Relaxed structures: Ni3Cu7

Biaxial strain was applied to Ni3Cu7 in the (010) plane. Positive strain is tensile. The atoms and the rest of the lattice relaxed, so that the only stress is the imposed one.

Ni3Cu7 (C2/m), relaxed in PBEsol (GPAW):
{"group": "C2/m", "cell": {"a": 12.737, "b": 3.549, "c": 5.002, "beta": 101.82}, "sites": [["Cu", "2c", 0, 0, 0.5], ["Cu", "4i", 0.1, 0.5, 0.8002], ["Cu", "4i", 0.1008, 0.5, 0.3009], ["Cu", "4i", 0.1998, 0, 0.1007], ["Ni", "2a", 0, 0, 0], ["Ni", "4i", 0.2009, 0, 0.5982]]}

Ni3Cu7 (C2/m), +1% biaxial strain in the (010) plane, relaxed in r2SCAN (VASP):
{"group": "C2/m", "cell": {"a": 12.879, "b": 3.506, "c": 5.058, "beta": 101.9}, "sites": [["Cu", "2c", 0, 0, 0.5], ["Cu", "4i", 0.1, 0.5, 0.8001], ["Cu", "4i", 0.1008, 0.5, 0.3008], ["Cu", "4i", 0.1998, 0, 0.1007], ["Ni", "2a", 0, 0, 0], ["Ni", "4i", 0.2009, 0, 0.5983]]}

Ni3Cu7 (C2/m), +1% biaxial strain in the (010) plane, relaxed in PBEsol (GPAW):
{"group": "C2/m", "cell": {"a": 12.864, "b": 3.5, "c": 5.052, "beta": 101.82}, "sites": [["Cu", "2c", 0, 0, 0.5], ["Cu", "4i", 0.1, 0.5, 0.8002], ["Cu", "4i", 0.1008, 0.5, 0.3009], ["Cu", "4i", 0.1998, 0, 0.1009], ["Ni", "2a", 0, 0, 0], ["Ni", "4i", 0.201, 0, 0.5982]]}

Ni3Cu7 (C2/m), +2% biaxial strain in the (010) plane, relaxed in r2SCAN (VASP):
{"group": "C2/m", "cell": {"a": 13.007, "b": 3.454, "c": 5.108, "beta": 101.9}, "sites": [["Cu", "2c", 0, 0, 0.5], ["Cu", "4i", 0.1, 0.5, 0.8002], ["Cu", "4i", 0.1007, 0.5, 0.3008], ["Cu", "4i", 0.1999, 0, 0.1009], ["Ni", "2a", 0, 0, 0], ["Ni", "4i", 0.2009, 0, 0.5983]]}

Ni3Cu7 (C2/m), +2% biaxial strain in the (010) plane, relaxed in PBEsol (GPAW):
{"group": "C2/m", "cell": {"a": 12.992, "b": 3.448, "c": 5.102, "beta": 101.82}, "sites": [["Cu", "2c", 0, 0, 0.5], ["Cu", "4i", 0.1, 0.5, 0.8001], ["Cu", "4i", 0.1008, 0.5, 0.3008], ["Cu", "4i", 0.1998, 0, 0.1009], ["Ni", "2a", 0, 0, 0], ["Ni", "4i", 0.201, 0, 0.598]]}

Ni3Cu7 (C2/m), +3% biaxial strain in the (010) plane, relaxed in r2SCAN (VASP):
{"group": "C2/m", "cell": {"a": 13.134, "b": 3.398, "c": 5.158, "beta": 101.9}, "sites": [["Cu", "2c", 0, 0, 0.5], ["Cu", "4i", 0.1, 0.5, 0.8003], ["Cu", "4i", 0.1007, 0.5, 0.3009], ["Cu", "4i", 0.1999, 0, 0.1012], ["Ni", "2a", 0, 0, 0], ["Ni", "4i", 0.201, 0, 0.5982]]}

Ni3Cu7 (C2/m), +3% biaxial strain in the (010) plane, relaxed in PBEsol (GPAW):
{"group": "C2/m", "cell": {"a": 13.119, "b": 3.394, "c": 5.152, "beta": 101.82}, "sites": [["Cu", "2c", 0, 0, 0.5], ["Cu", "4i", 0.1001, 0.5, 0.8001], ["Cu", "4i", 0.1008, 0.5, 0.3007], ["Cu", "4i", 0.1999, 0, 0.101], ["Ni", "2a", 0, 0, 0], ["Ni", "4i", 0.2011, 0, 0.5979]]}

Ni3Cu7 (C2/m), +3% biaxial strain in the (010) plane, other dimensions held, relaxed in r2SCAN (VASP):
{"group": "C2/m", "cell": {"a": 13.134, "b": 3.556, "c": 5.158, "beta": 101.9}, "sites": [["Cu", "2c", 0, 0, 0.5], ["Cu", "4i", 0.0999, 0.5, 0.8004], ["Cu", "4i", 0.1008, 0.5, 0.3012], ["Cu", "4i", 0.1999, 0, 0.1014], ["Ni", "2a", 0, 0, 0], ["Ni", "4i", 0.2011, 0, 0.598]]}

Ni3Cu7 (C2/m), +3% biaxial strain in the (010) plane, other dimensions held, relaxed in PBEsol (GPAW):
{"group": "C2/m", "cell": {"a": 13.119, "b": 3.549, "c": 5.152, "beta": 101.82}, "sites": [["Cu", "2c", 0, 0, 0.5], ["Cu", "4i", 0.1, 0.5, 0.8002], ["Cu", "4i", 0.1009, 0.5, 0.3009], ["Cu", "4i", 0.1998, 0, 0.1012], ["Ni", "2a", 0, 0, 0], ["Ni", "4i", 0.2012, 0, 0.5976]]}
